LiTaSe2 (P63/mmc)

This crystal was derived from LiTaS2 (P63/mmc) by replacing S by Se.

PBEsol: plane-wave DFT (VASP), gave the structure
G0W0@PBE: many-body GW (VASP), at the PBEsol geometry
SevenNet-0: machine-learned potential, relaxed for itself
r2SCAN: meta-GGA DFT (GPAW), relaxed for itself

Computing times, on virtual CPUs of a shared Intel Xeon server
Method | k-points | One run
PBEsol (VASP) | 9×9×2 | not given
r2SCAN (GPAW) | 9×9×2 | 1.6 min on 2 CPUs
HSE06@PBE (GPAW) | 5×5×1 | 33 s on 2 CPUs
G0W0@PBE (VASP) | 4×4×1 | not given
SevenNet-0 | n/a | under 1 s on 1 CPU
One run is the wall time to compute the 8-atom cell from scratch, at fixed geometry with those k-points, plus any analysis of its bands, orbitals and charges, which differs between methods.

The G0W0@PBE k-mesh misses a band edge, which was reached by a step of 0.39 eV along the PBEsol bands.

Property | Method and value
Band gap (eV) | PBEsol gives 0.63, G0W0@PBE gives 0.97, r2SCAN gives 0.80
Formation energy (eV/atom) | PBEsol gives −1.053, SevenNet-0 gives −0.978
Volume per atom (Å³) | PBEsol gives 17.56, SevenNet-0 gives 18.48, r2SCAN gives 18.10
Mean static permittivity | PBEsol gives 15.7
Bulk modulus (GPa) | PBEsol gives 76, SevenNet-0 gives 62
Harmonic-mean electron mass (m_e) | PBEsol gives 0.428
Harmonic-mean hole mass (m_e) | PBEsol gives 0.74
Mean electronic permittivity | PBEsol gives 12.67

In PBEsol the gap is indirect; the valence edge is mainly Ta d; the conduction edge is mainly Ta d.

At 0 K, PBEsol finds no imaginary vibration at the zone centre.

data_LiTaSe2
_symmetry_space_group_name_H-M 'P63/mmc'
_symmetry_Int_Tables_number 194
_cell_length_a 3.463
_cell_length_b 3.463
_cell_length_c 13.53
_cell_angle_alpha 90
_cell_angle_beta 90
_cell_angle_gamma 120
loop_
_atom_site_label
_atom_site_fract_x
_atom_site_fract_y
_atom_site_fract_z
Li1 0 0 0
Se1 0.3333 0.6667 0.1274
Ta1 0 0 0.25

Li has 6 Se at 2.64 Å; Ta has 6 Se at 2.60 Å.